Ca2LaSi6 (P6/mmm)

The starting structure is a calculated one from the Alexandria database (agm005597753).

We optimised the atoms and lattice with plane-wave PBEsol in our DFT code, keeping the symmetry. We then ran the hybrid HSE06 (our DFT code) on the result. For comparison we relaxed it with the machine-learned potential PET-OMat-S and r2SCAN (our DFT code).

Computing times, on virtual CPUs of a shared AMD EPYC server
Method | k-points | One run
PBEsol (our DFT code) | 5×5×8 | 21 s on 1 CPU
r2SCAN (our DFT code) | 5×5×8 | 36 s on 1 CPU
OFR2 (VASP) | 5×5×8 | not given
HSE06 (our DFT code) | 5×5×8 | 42 s on 4 CPUs
PET-OMat-S | n/a | under 1 s on 1 CPU
One run is the wall time to compute the 9-atom cell from scratch, at fixed geometry with those k-points, plus any analysis of its bands, orbitals and charges, which differs between methods.

HSE06 tends to make a metal's bands too wide and its moments too large, so a GGA is often nearer to measurement. The density of states is a broadened average over interpolated bands, and can be 20% or more from the value at the Fermi level itself.

The crystal is hexagonal (P6/mmm). Its primitive cell in POSCAR format:
Ca2LaSi6
1.0
7.0945 0 0
-3.5473 6.144 0
0 0 4.1805
Si Ca La
6 2 1
Direct
0.3347 0 0.5
0.6653 0 0.5
0.3347 0.3347 0.5
0.6653 0.6653 0.5
0 0.3347 0.5
0 0.6653 0.5
0.3333 0.6667 0
0.6667 0.3333 0
0 0 0

Property | Method and value
Formation energy (eV/atom) | PBEsol gives −0.480, PET-OMat-S gives −0.411, r2SCAN gives −0.446
Volume per atom (Å³) | PBEsol gives 20.25, PET-OMat-S gives 21.10, r2SCAN gives 20.85
Density of states at E_F (states/eV per atom) | PBEsol gives 0.55, HSE06 gives 0.48, r2SCAN gives 0.58
Highest phonon at Γ (cm⁻¹) | PBEsol gives 429, PET-OMat-S gives 386

It has no band gap in PBEsol, and the states at the Fermi level are mainly Si p and Si s. It has none in HSE06 either. With 7×7×10 k-points in place of 5×5×8, PBEsol gives a density of states at E_F of 0.45 states/eV per atom.

At 0 K, PBEsol finds an imaginary vibration in a supercell of 108 atoms, which may only come from too few k-points.